Orthorhombic Sr2Rh2Pt from first principles

This crystal was derived from Sr2Rh2Ni (Immm) by replacing Ni by Pt.

How was it computed?
We optimised the atoms and lattice with plane-wave r2SCAN in VASP, keeping the symmetry. We then ran vdW-DF3-opt2 (Quantum ESPRESSO) on the result. For comparison we relaxed it with PBEsol (VASP) and the machine-learned potential PET-OMat-S.

Computing times, on virtual CPUs of a shared Intel Xeon server
Method | k-points | One run
r2SCAN (VASP) | 11×11×11 | not given
r2SCAN (GPAW) | 11×11×11 | 9.2 min on 8 CPUs
PBEsol (VASP) | 11×11×11 | not given
vdW-DF3-opt2 (Quantum ESPRESSO) | 11×11×11 | not given
LAK (VASP) | 11×11×11 | not given
PET-OMat-S | n/a | under 1 s on 1 CPU
One run is the wall time to compute the 5-atom cell from scratch, at fixed geometry with those k-points, plus any analysis of its bands, orbitals and charges, which differs between methods.

vdW-DF3-opt2 is a nonlocal van der Waals functional of the third generation, whose exchange and kernel were fitted together to molecular dimers. The density of states is a broadened average over interpolated bands, and can be 20% or more from the value at the Fermi level itself.

Where are the atoms?
The crystal is orthorhombic (Immm). Its primitive cell in fractional coordinates:
a, b, c = 5.844, 5.844, 5.844 Å; α, β, γ = 132.91°, 127.83°, 72.89°
Pt 0 0.5 0.5
Sr 0.3033 0.3033 0
Sr 0.6967 0.6967 0
Rh 0.256 0 0.256
Rh 0.744 0 0.744

What does the calculation predict?
Property | Method and value
Formation energy (eV/atom) | r2SCAN gives −0.485, PBEsol gives −0.370, PET-OMat-S gives −0.422
Volume per atom (Å³) | r2SCAN gives 22.56, PBEsol gives 21.94, PET-OMat-S gives 23.07
Bulk modulus (GPa) | PET-OMat-S gives 79
Density of states at E_F (states/eV per atom) | r2SCAN gives 0.71, PBEsol gives 0.76, vdW-DF3-opt2 gives 0.77

It has no band gap in r2SCAN, and the states at the Fermi level are mainly Rh d.

What is known of its stability?
At 0 K, PET-OMat-S finds no imaginary vibration in a supercell of 40 atoms.